Orthorhombic Sn2Zr2O3Te3 from first principles

This crystal was modelled from Pb2Zr2O3S3 (Pmm2; itself made from PbTiO3 by substitution) by replacing S by Te, then replacing Pb by Sn.

How was it computed?
Structure relaxed by PBEsol in the program VASP. Also run on that structure: the hybrid HSE06 (VASP) and LAK (VASP).

Computing times, on virtual CPUs of a shared server
Method | k-points | One run
PBEsol (VASP) | 5×3×5 | 4.2 min on 1 CPU
LAK (VASP) | 5×3×5 | 11 min on 1 CPU
HSE06 (VASP) | 3×2×3 | 6.9 min on 8 CPUs
One run is the wall time to compute the 10-atom cell from scratch, at fixed geometry with those k-points, plus any analysis of its bands, orbitals and charges, which differs between methods.

A machine-learned potential finds that this structure, once disturbed, distorts and gains at least 135 meV per atom. The HSE06 k-mesh misses a band edge, which was reached by a step of 0.32 eV along the PBEsol bands. Spin-orbit coupling is left out of the properties listed below, though the crystal holds Te.

Where are the atoms?
{"space_group": "Pmm2 (No. 25)", "abc_angstrom": [5.694, 7.756, 5.811], "angles": [90, 90, 90], "sites": [["O", "2h", 0.5, 0.2501, 0.4534], ["O", "1c", 0.5, 0, 0.0368], ["Te", "1a", 0, 0, 0.5369], ["Te", "1b", 0, 0.5, 0.4986], ["Te", "1d", 0.5, 0.5, 0.9913], ["Zr", "1c", 0.5, 0, 0.3505], ["Zr", "1d", 0.5, 0.5, 0.5093], ["Sn", "2g", 0, 0.2656, 0.8946]]}

What does the calculation predict?
Band gap (eV): PBEsol gives 0.22, HSE06 gives 0.69, LAK gives 0.48
Formation energy (eV/atom): PBEsol gives −1.345
Volume per atom (Å³): PBEsol gives 25.66
Harmonic-mean electron mass (m_e): LAK gives 0.439

Local-orbital PBE in the program CP2K disagrees on the volume per atom, giving 27.91 Å³. The machine-learned potential MACE-MPA-0 has no result, as it relaxes the parent to another structure.

What is known of its stability?
At 0 K, PBEsol finds it unstable, with imaginary vibration at the zone centre (down to 102i cm⁻¹).